Crystal record: TlKMnF4 (I4mm)

This crystal was built from RbKMnF4 (I4mm; itself made from Rb2MnF4 by substitution) by replacing Rb by Tl.

We optimised the atoms and lattice with plane-wave PBEsol in GPAW, keeping the symmetry. We then ran the hybrid HSE06 (VASP) on the result. For comparison we relaxed it with local-orbital PBEsol+U (SIESTA; U = 4 eV on Mn 3d).

Computing times, on virtual CPUs of a shared server
Method | k-points | One run
PBEsol (GPAW) | 6×6×6 | 2.8 min on 4 CPUs
PBEsol+U (SIESTA) | 6×6×6 | not given
r2SCAN (VASP) | 6×6×6 | not given
HSE06 (VASP) | 3×3×3 | not given
One run is the wall time to compute the 7-atom cell from scratch, at fixed geometry with those k-points, plus any analysis of its bands, orbitals and charges, which differs between methods.

Spin-orbit coupling is left out of the properties listed below, though the crystal holds Tl. The formation energy's elemental references include antiferromagnetic fcc Mn. The spins were started parallel, and another order may lie lower.

The crystal is tetragonal (I4mm). Its primitive cell in extended XYZ format, in Å:
7
Lattice="0 -4.1938 0 -4.1938 0 0 2.0969 -2.0969 -6.6861" pbc="T T T"
F -2.097 -2.097 -4.589
F 0 -4.194 -2.134
F -2.097 -4.194 -6.606
F 0 -2.097 -6.606
K 0 -4.194 -4.764
Mn 0 -4.194 -0.021
Tl -2.097 -2.097 -2.025

Mn has 6 F at 2.10 to 2.12 Å.

Property | PBEsol | HSE06 | PBEsol+U
Band gap (eV) | 0.73 | 3.29 | 2.20
Formation energy (eV/atom) | −2.213 | n/a | n/a
Spin moment per atom (μB) | 0.71 | 0.71 | 0.71
Volume per atom (Å³) | 16.80 | n/a | 16.83
Harmonic-mean electron mass (m_e) | 0.646 | n/a | 0.653

In PBEsol the valence edge is mainly Mn d and F p. In VASP, PBEsol gives a band gap of 0.84 eV.

At 0 K, the machine-learned potential CHGNet 0.3.0+D3(BJ) finds no imaginary vibration in a supercell of 28 atoms.